Computed properties of Sn2HfSiO8 (Imm2)

This crystal was derived from Sn2GeSiO8 (Imm2; itself made from SiO2 by substitution) by replacing Ge by Hf.

How was it computed?
The geometry is from PBEsol (our DFT code, 420 eV cutoff) under symmetry constraints. Single-point runs followed with G0W0@r2SCAN (VASP).

Computing times, on virtual CPUs of a shared AMD EPYC server
Method | k-points | One run
PBEsol (our DFT code) | 6×6×6 | 42 s on 1 CPU
r2SCAN (our DFT code) | 6×6×6 | 83 s on 1 CPU
mBEEF (VASP) | 6×6×6 | not given
PBE0 (VASP) | 3×3×3 | not given
HSE06 (our DFT code) | 3×3×3 | 76 s on 1 CPU
G0W0@r2SCAN (VASP) | 3×3×3 | not given
evGW0@r2SCAN (VASP) | 3×3×3 | not given
One run is the wall time to compute the 12-atom cell from scratch, at fixed geometry with those k-points, plus any analysis of its bands, orbitals and charges, which differs between methods. Semilocal runs correct the energies, forces and stresses of PBE0 (VASP) and HSE06 (our DFT code) for a coarse k-mesh, and a single run's time leaves them out.

The G0W0@r2SCAN gap is rough, as its basis and k-mesh aren't fully converged. For the thermal conductivity, force constants were fitted to randomly displaced supercells, with k-meshes of their own, for the phonons' Boltzmann equation with three-phonon, four-phonon and isotope scattering. The crystal is perfect, ordered and at its 0 K volume, and conduction and scattering by electrons are left out. With r2SCAN or PBEsol, half of about 90 measured crystals came within a fifth and nine in ten within a factor of 2, not counting the softest and most anharmonic, for which no value is given. Heat that tunnels between modes is added, by Wigner's formula. A random alloy can conduct several times less than an ordered one, and tens of times less if its masses differ widely. A learned potential lacks long-range dipole forces, and is typically 10 to 25% from DFT.

Where are the atoms?
The crystal is orthorhombic (Imm2). Its primitive cell in extended XYZ format, in Å:
12
Lattice="-3.2944 3.2855 3.0841 3.2944 -3.2855 3.0841 3.2944 3.2855 -3.0841" pbc="T T T"
O 4.694 0 0.005
O 0 1.213 1.34
O 1.894 0 0.005
O 3.294 2.072 -1.744
O 1.316 3.285 0.003
O 0 1.2 4.802
O 1.979 0 3.087
O 3.294 2.085 1.718
Si 0 0 0.02
Hf 0 3.285 1.568
Sn 3.294 0 1.549
Sn 0 0 3.07

What is known of its stability?
At 0 K, PBEsol finds no imaginary vibration at the zone centre.

What does the calculation predict?
Property | PBEsol | G0W0@r2SCAN
Band gap (eV) | 2.02 | 4.20
Formation energy (eV/atom) | −2.340 | n/a
Volume per atom (Å³) | 11.13 | n/a
Mean lattice thermal conductivity at 300 K (W/(m K)) | 12.20 | n/a

In PBEsol the gap is direct; the valence edge is mainly O p; the conduction edge is mainly Sn s and O s. The self-consistent evGW0@r2SCAN in the program VASP gives a band gap of 4.30 eV.